Computed properties of Gd2Ni2SnGe (P-6m2)

Gd2Ni2SnGe was modelled from GdCuGe (P63/mmc) by replacing Cu by Ni, then making a 1 + 1 superlattice of Ge and Sn (0001) planes.

The geometry is from PBEsol (VASP, 500 eV cutoff) under symmetry constraints. Single-point runs followed with r2SCAN (VASP). Values from the machine-learned potential PET-OMat-S follow a separate relaxation.

Computing times, on virtual CPUs of a shared Intel Xeon server
Method | k-points | One run
PBEsol (VASP) | 11×11×6 | not given
r2SCAN (VASP) | 11×11×6 | not given
SCAN+rVV10 (VASP) | 11×11×6 | not given
PET-OMat-S | n/a | under 1 s on 1 CPU
PBEsol+DMFT (w2dynamics) | 12×12×6 | 20 min on 8 CPUs
One run is the wall time to compute the 6-atom cell from scratch, at fixed geometry with those k-points, plus any analysis of its bands, orbitals and charges, which differs between methods. DMFT's k-points and times are for primitive cells, which can have fewer atoms, and one run covers its bands and all the iterations of its loop.

A machine-learned potential finds that this structure, once disturbed, distorts and gains at least 61 meV per atom. PBEsol: Without U the 4f levels lie too near the Fermi level. r2SCAN: Without U the 4f levels lie too near the Fermi level. The density of states is a broadened average over interpolated bands, and can be 20% or more from the value at the Fermi level itself. The spins were started parallel, and another order may lie lower.

Property | Method and value
Formation energy (eV/atom) | PBEsol gives −0.691, PET-OMat-S gives −0.648
Spin moment per atom (μB) | PBEsol gives 2.35, r2SCAN gives 2.37
Volume per atom (Å³) | PBEsol gives 19.20, PET-OMat-S gives 20.21
Bulk modulus (GPa) | PET-OMat-S gives 76
Density of states within 0.4 eV of E_F (states/eV per atom) | PBEsol gives 0.72, r2SCAN gives 0.64

It has no band gap in PBEsol. Dynamical mean-field theory (PBEsol+DMFT in w2dynamics; U = 8.5 eV and J = 0.93 eV on Ni d; no 4f states) describes the paramagnet at 600 K. Such results depend on U and J. The paramagnet is a Fermi liquid. It has a mass enhancement of 1.3 and no large unscreened d moment.

At 0 K, PET-OMat-S finds it unstable, with imaginary vibration at the zone centre (down to 66i cm⁻¹).

The crystal is hexagonal (P-6m2). Its primitive cell in extended XYZ format, in Å:
6
Lattice="4.3315 0 0 -2.1658 3.7512 0 0 0 7.0882" pbc="T T T"
Ni 2.166 1.25 1.772
Ni 0 2.501 5.316
Sn 2.166 1.25 5.316
Ge 0 2.501 1.772
Gd 0 0 0.086
Gd 0 0 3.459